Relaxed structures: YCu2Ga2

One point defect at a time was put into YCu2Ga2: Ga-on-Cu antisite (4-fold site); Ga vacancy (5-fold site). The perfect cell has 30 atoms. Its lattice was held, and the atoms relaxed.

YCu2Ga2 (P4/nmm), relaxed in PBEsol:
{"group": "P4/nmm", "origin": 2, "cell": {"a": 4.041, "c": 10.081}, "sites": [["Cu", "2a", 0.25, 0.75, 0], ["Cu", "2c", 0.25, 0.25, 0.3643], ["Ga", "2b", 0.25, 0.75, 0.5], ["Ga", "2c", 0.25, 0.25, 0.1309], ["Y", "2c", 0.25, 0.25, 0.7527]]}

A neutral Ga-on-Cu antisite (4-fold site) in YCu2Ga2 (P4/nmm), 30-atom cell, relaxed in r2SCAN:
{"group": "C222", "cell": {"a": 5.758, "b": 17.274, "c": 10.126}, "sites": [["Cu", "2b", 0, 0.5, 0], ["Cu", "4g", 0, 0.1659, 0], ["Cu", "4g", 0, 0.3335, 0], ["Cu", "4k", 0.25, 0.25, 0.6371], ["Cu", "8l", 0.2496, 0.0837, 0.3683], ["Ga", "2a", 0, 0, 0], ["Ga", "2c", 0, 0.5, 0.5], ["Ga", "2d", 0, 0, 0.5], ["Ga", "4h", 0, 0.168, 0.5], ["Ga", "4h", 0, 0.3321, 0.5], ["Ga", "4k", 0.25, 0.25, 0.8709], ["Ga", "8l", 0.2403, 0.4142, 0.1363], ["Y", "4k", 0.25, 0.25, 0.2474], ["Y", "8l", 0.2482, 0.0832, 0.7496]]}

A neutral Ga-on-Cu antisite (4-fold site) in YCu2Ga2 (P4/nmm), 30-atom cell, relaxed in PBEsol:
{"group": "C222", "cell": {"a": 5.714, "b": 17.143, "c": 10.081}, "sites": [["Cu", "2b", 0, 0.5, 0], ["Cu", "4g", 0, 0.1659, 0], ["Cu", "4g", 0, 0.3332, 0], ["Cu", "4k", 0.25, 0.25, 0.6373], ["Cu", "8l", 0.2496, 0.0837, 0.3678], ["Ga", "2a", 0, 0, 0], ["Ga", "2c", 0, 0.5, 0.5], ["Ga", "2d", 0, 0, 0.5], ["Ga", "4h", 0, 0.1679, 0.5], ["Ga", "4h", 0, 0.3322, 0.5], ["Ga", "4k", 0.25, 0.25, 0.8701], ["Ga", "8l", 0.2397, 0.414, 0.1367], ["Y", "4k", 0.25, 0.25, 0.2477], ["Y", "8l", 0.2479, 0.0831, 0.7496]]}

A neutral Ga vacancy (5-fold site) in YCu2Ga2 (P4/nmm), 30-atom cell, relaxed in r2SCAN:
{"group": "Cmm2", "cell": {"a": 5.758, "b": 17.274, "c": 10.126}, "sites": [["Cu", "2a", 0, 0, 0.8246], ["Cu", "2b", 0, 0.5, 0.3642], ["Cu", "4c", 0.25, 0.25, 0.993], ["Cu", "4e", 0, 0.1647, 0.3579], ["Cu", "4e", 0, 0.3366, 0.6272], ["Cu", "8f", 0.231, 0.0757, 0.9848], ["Ga", "2b", 0, 0.5, 0.1247], ["Ga", "4c", 0.25, 0.25, 0.4923], ["Ga", "4e", 0, 0.1652, 0.1213], ["Ga", "4e", 0, 0.3372, 0.8672], ["Ga", "8f", 0.2346, 0.0797, 0.5008], ["Y", "2a", 0, 0, 0.2433], ["Y", "2b", 0, 0.5, 0.7428], ["Y", "4e", 0, 0.1694, 0.7472], ["Y", "4e", 0, 0.3314, 0.2376]]}

A neutral Ga vacancy (5-fold site) in YCu2Ga2 (P4/nmm), 30-atom cell, relaxed in PBEsol:
{"group": "Cmm2", "cell": {"a": 5.714, "b": 17.143, "c": 10.081}, "sites": [["Cu", "2a", 0, 0, 0.8103], ["Cu", "2b", 0, 0.5, 0.363], ["Cu", "4c", 0.25, 0.25, 0.994], ["Cu", "4e", 0, 0.1641, 0.3584], ["Cu", "4e", 0, 0.3362, 0.6291], ["Cu", "8f", 0.2258, 0.0744, 0.9821], ["Ga", "2b", 0, 0.5, 0.1237], ["Ga", "4c", 0.25, 0.25, 0.4928], ["Ga", "4e", 0, 0.1646, 0.1223], ["Ga", "4e", 0, 0.3379, 0.8685], ["Ga", "8f", 0.2346, 0.0792, 0.5035], ["Y", "2a", 0, 0, 0.2444], ["Y", "2b", 0, 0.5, 0.7438], ["Y", "4e", 0, 0.1706, 0.7481], ["Y", "4e", 0, 0.3314, 0.2376]]}
